Relaxed structures: MnCoPtAl

Biaxial strain was applied to MnCoPtAl in the (110) plane. Positive strain is tensile. The atoms and the rest of the lattice relaxed, so that the only stress is the imposed one.

MnCoPtAl (F-43m), -1% biaxial strain in the (110) plane, spin-polarized, relaxed in PBEsol (VASP):
{"group": "Imm2", "cell": {"a": 4.138, "b": 4.212, "c": 5.852}, "sites": [["Al", "2a", 0, 0, 0.5012], ["Co", "2b", 0, 0.5, 0.2499], ["Mn", "2a", 0, 0, 0.9985], ["Pt", "2b", 0, 0.5, 0.7504]]}

MnCoPtAl (F-43m), -0.5% biaxial strain in the (110) plane, spin-polarized, relaxed in PBEsol (VASP):
{"group": "Imm2", "cell": {"a": 4.159, "b": 4.196, "c": 5.882}, "sites": [["Al", "2a", 0, 0, 0.4994], ["Co", "2b", 0, 0.5, 0.7501], ["Mn", "2a", 0, 0, 0.0008], ["Pt", "2b", 0, 0.5, 0.2498]]}

MnCoPtAl (F-43m), +0.5% biaxial strain in the (110) plane, spin-polarized, relaxed in PBEsol (VASP):
{"group": "Imm2", "cell": {"a": 4.164, "b": 4.201, "c": 5.941}, "sites": [["Al", "2a", 0, 0, 0.4994], ["Co", "2b", 0, 0.5, 0.7501], ["Mn", "2a", 0, 0, 0.0008], ["Pt", "2b", 0, 0.5, 0.2498]]}

MnCoPtAl (F-43m), +1% biaxial strain in the (110) plane, spin-polarized, relaxed in PBEsol (VASP):
{"group": "Imm2", "cell": {"a": 4.148, "b": 4.222, "c": 5.97}, "sites": [["Al", "2a", 0, 0, 0.4988], ["Co", "2b", 0, 0.5, 0.7501], ["Mn", "2a", 0, 0, 0.0015], ["Pt", "2b", 0, 0.5, 0.2496]]}

MnCoPtAl (F-43m), +1% biaxial strain in the (110) plane, other dimensions held, spin-polarized, relaxed in PBEsol (VASP):
{"group": "Imm2", "cell": {"a": 4.18, "b": 4.222, "c": 5.97}, "sites": [["Al", "2a", 0, 0, 0.4993], ["Co", "2b", 0, 0.5, 0.7501], ["Mn", "2a", 0, 0, 0.0008], ["Pt", "2b", 0, 0.5, 0.2498]]}
